Relaxed structures: In3AlSb4

In In3AlSb4, one Sb atom in 16 (site 4 of 4) was replaced by Si, P or Te. All runs used one cell of 32 atoms, in which the atoms and the lattice relaxed.

In3AlSb4 (R3m), relaxed in r2SCAN+D4:
{"group": "R3m", "cell": {"a": 4.552, "c": 44.585}, "sites": [["Al", "3a", 0, 0, 0.7498], ["In", "3a", 0, 0, 0.002], ["In", "3a", 0, 0, 0.2501], ["In", "3a", 0, 0, 0.4983], ["Sb", "3a", 0, 0, 0.0656], ["Sb", "3a", 0, 0, 0.3133], ["Sb", "3a", 0, 0, 0.5614], ["Sb", "3a", 0, 0, 0.8095]]}

Si substituting for Sb (site 4 of 4) in In3AlSb4 (R3m), 1 in 16, relaxed in r2SCAN:
{"group": "R3m", "cell": {"a": 9.065, "c": 44.682}, "sites": [["Al", "3a", 0, 0, 0.751], ["Al", "9b", 0.0008, 0.5004, 0.7505], ["In", "3a", 0, 0, 0.0014], ["In", "3a", 0, 0, 0.2443], ["In", "3a", 0, 0, 0.4989], ["In", "9b", 0.0004, 0.5002, 0.0012], ["In", "9b", 0.0026, 0.5013, 0.2492], ["In", "9b", 0.1784, 0.3567, 0.8327], ["Sb", "3a", 0, 0, 0.4351], ["Sb", "3a", 0, 0, 0.6909], ["Sb", "3a", 0, 0, 0.9384], ["Sb", "9b", 0.006, 0.503, 0.9381], ["Sb", "9b", 0.1667, 0.3334, 0.0241], ["Sb", "9b", 0.167, 0.334, 0.7689], ["Sb", "9b", 0.1692, 0.3384, 0.5197], ["Si", "3a", 0, 0, 0.1865]]}

Si substituting for Sb (site 4 of 4) in In3AlSb4 (R3m), 1 in 16, relaxed in PBEsol:
{"group": "R3m", "cell": {"a": 9.02, "c": 44.43}, "sites": [["Al", "3a", 0, 0, 0.2489], ["Al", "9b", 0.167, 0.334, 0.5827], ["In", "3a", 0, 0, 0.501], ["In", "3a", 0, 0, 0.7557], ["In", "3a", 0, 0, 0.9987], ["In", "9b", 0.0235, 0.5117, 0.5006], ["In", "9b", 0.1669, 0.3337, 0.3321], ["In", "9b", 0.168, 0.336, 0.0842], ["Sb", "3a", 0, 0, 0.0617], ["Sb", "3a", 0, 0, 0.3092], ["Sb", "3a", 0, 0, 0.5648], ["Sb", "9b", 0, 0.5, 0.3093], ["Sb", "9b", 0.0005, 0.5003, 0.5644], ["Sb", "9b", 0.0057, 0.5028, 0.8137], ["Sb", "9b", 0.1698, 0.3396, 0.3952], ["Si", "3a", 0, 0, 0.8136]]}

Si substituting for Sb (site 4 of 4) in In3AlSb4 (R3m), 1 in 16, relaxed in r2SCAN+D4:
{"group": "R3m", "cell": {"a": 9.031, "c": 44.528}, "sites": [["Al", "3a", 0, 0, 0.7489], ["Al", "9b", 0.167, 0.334, 0.0827], ["In", "3a", 0, 0, 0.0011], ["In", "3a", 0, 0, 0.2557], ["In", "3a", 0, 0, 0.4986], ["In", "9b", 0.0235, 0.5118, 0.0007], ["In", "9b", 0.1668, 0.3337, 0.8321], ["In", "9b", 0.1679, 0.3358, 0.5841], ["Sb", "3a", 0, 0, 0.0648], ["Sb", "3a", 0, 0, 0.5616], ["Sb", "3a", 0, 0, 0.8091], ["Sb", "9b", 0.0001, 0.5001, 0.8092], ["Sb", "9b", 0.0006, 0.5003, 0.0645], ["Sb", "9b", 0.0054, 0.5027, 0.3137], ["Sb", "9b", 0.1697, 0.3394, 0.8952], ["Si", "3a", 0, 0, 0.3135]]}

P substituting for Sb (site 4 of 4) in In3AlSb4 (R3m), 1 in 16, relaxed in r2SCAN:
{"group": "R3m", "cell": {"a": 9.08, "c": 44.453}, "sites": [["Al", "3a", 0, 0, 0.2486], ["Al", "9b", 0.0001, 0.5001, 0.2497], ["In", "3a", 0, 0, 0.5014], ["In", "3a", 0, 0, 0.7552], ["In", "3a", 0, 0, 0.9984], ["In", "9b", 0.0187, 0.5094, 0.5004], ["In", "9b", 0.1673, 0.3346, 0.0834], ["In", "9b", 0.1674, 0.3349, 0.3321], ["P", "3a", 0, 0, 0.8139], ["Sb", "3a", 0, 0, 0.0616], ["Sb", "3a", 0, 0, 0.3094], ["Sb", "3a", 0, 0, 0.5652], ["Sb", "9b", 0.0015, 0.5007, 0.8133], ["Sb", "9b", 0.0029, 0.5015, 0.5645], ["Sb", "9b", 0.1667, 0.3335, 0.6429], ["Sb", "9b", 0.1693, 0.3387, 0.3958]]}

P substituting for Sb (site 4 of 4) in In3AlSb4 (R3m), 1 in 16, relaxed in PBEsol:
{"group": "R3m", "cell": {"a": 9.038, "c": 44.226}, "sites": [["Al", "3a", 0, 0, 0.7485], ["Al", "9b", 0, 0.5, 0.7496], ["In", "3a", 0, 0, 0.0014], ["In", "3a", 0, 0, 0.2553], ["In", "3a", 0, 0, 0.4986], ["In", "9b", 0.0192, 0.5096, 0.0004], ["In", "9b", 0.1674, 0.3348, 0.8321], ["In", "9b", 0.1675, 0.335, 0.5834], ["P", "3a", 0, 0, 0.3139], ["Sb", "3a", 0, 0, 0.0652], ["Sb", "3a", 0, 0, 0.5617], ["Sb", "3a", 0, 0, 0.8094], ["Sb", "9b", 0.0017, 0.5009, 0.3134], ["Sb", "9b", 0.0028, 0.5014, 0.0645], ["Sb", "9b", 0.1668, 0.3336, 0.1429], ["Sb", "9b", 0.1695, 0.339, 0.8958]]}

P substituting for Sb (site 4 of 4) in In3AlSb4 (R3m), 1 in 16, relaxed in r2SCAN+D4:
{"group": "R3m", "cell": {"a": 9.046, "c": 44.293}, "sites": [["Al", "3a", 0, 0, 0.2486], ["Al", "9b", 0.0001, 0.5001, 0.2496], ["In", "3a", 0, 0, 0.5014], ["In", "3a", 0, 0, 0.7552], ["In", "3a", 0, 0, 0.9985], ["In", "9b", 0.0188, 0.5094, 0.5004], ["In", "9b", 0.1674, 0.3347, 0.0834], ["In", "9b", 0.1674, 0.3349, 0.3321], ["P", "3a", 0, 0, 0.8139], ["Sb", "3a", 0, 0, 0.0617], ["Sb", "3a", 0, 0, 0.3094], ["Sb", "3a", 0, 0, 0.5652], ["Sb", "9b", 0.0016, 0.5008, 0.8133], ["Sb", "9b", 0.0029, 0.5014, 0.5645], ["Sb", "9b", 0.1668, 0.3335, 0.6428], ["Sb", "9b", 0.1694, 0.3388, 0.3958]]}

Te substituting for Sb (site 4 of 4) in In3AlSb4 (R3m), 1 in 16, relaxed in r2SCAN:
{"group": "R3m", "cell": {"a": 9.181, "c": 44.906}, "sites": [["Al", "3a", 0, 0, 0.2502], ["Al", "9b", 0.167, 0.334, 0.5833], ["In", "3a", 0, 0, 0.5022], ["In", "3a", 0, 0, 0.7526], ["In", "3a", 0, 0, 0.9968], ["In", "9b", 0.0119, 0.506, 0.997], ["In", "9b", 0.1667, 0.3334, 0.8354], ["In", "9b", 0.1675, 0.335, 0.0837], ["Sb", "3a", 0, 0, 0.1906], ["Sb", "3a", 0, 0, 0.4389], ["Sb", "3a", 0, 0, 0.9337], ["Sb", "9b", 0.0038, 0.5019, 0.6871], ["Sb", "9b", 0.1667, 0.3334, 0.5238], ["Sb", "9b", 0.1672, 0.3344, 0.2671], ["Sb", "9b", 0.168, 0.3361, 0.772], ["Te", "3a", 0, 0, 0.6867]]}

Te substituting for Sb (site 4 of 4) in In3AlSb4 (R3m), 1 in 16, relaxed in PBEsol:
{"group": "R3m", "cell": {"a": 9.137, "c": 44.609}, "sites": [["Al", "3a", 0, 0, 0.2496], ["Al", "9b", 0.0006, 0.5003, 0.2499], ["In", "3a", 0, 0, 0.5032], ["In", "3a", 0, 0, 0.7476], ["In", "3a", 0, 0, 0.9978], ["In", "9b", 0.0017, 0.5009, 0.7496], ["In", "9b", 0.1667, 0.3334, 0.3313], ["In", "9b", 0.1725, 0.345, 0.8362], ["Sb", "3a", 0, 0, 0.0611], ["Sb", "3a", 0, 0, 0.3095], ["Sb", "3a", 0, 0, 0.5664], ["Sb", "9b", 0.0001, 0.5, 0.3096], ["Sb", "9b", 0.0011, 0.5006, 0.5662], ["Sb", "9b", 0.0028, 0.5014, 0.0613], ["Sb", "9b", 0.1687, 0.3374, 0.1462], ["Te", "3a", 0, 0, 0.8133]]}

Te substituting for Sb (site 4 of 4) in In3AlSb4 (R3m), 1 in 16, relaxed in r2SCAN+D4:
{"group": "R3m", "cell": {"a": 9.147, "c": 44.736}, "sites": [["Al", "3a", 0, 0, 0.7497], ["Al", "9b", 0.0006, 0.5003, 0.75], ["In", "3a", 0, 0, 0.0032], ["In", "3a", 0, 0, 0.2475], ["In", "3a", 0, 0, 0.4978], ["In", "9b", 0.0001, 0.5, 0.4979], ["In", "9b", 0.0017, 0.5008, 0.2497], ["In", "9b", 0.1726, 0.3452, 0.3363], ["Sb", "3a", 0, 0, 0.0664], ["Sb", "3a", 0, 0, 0.561], ["Sb", "3a", 0, 0, 0.8094], ["Sb", "9b", 0.0001, 0.5, 0.8095], ["Sb", "9b", 0.001, 0.5005, 0.0662], ["Sb", "9b", 0.0027, 0.5014, 0.5613], ["Sb", "9b", 0.1686, 0.3372, 0.6462], ["Te", "3a", 0, 0, 0.3133]]}
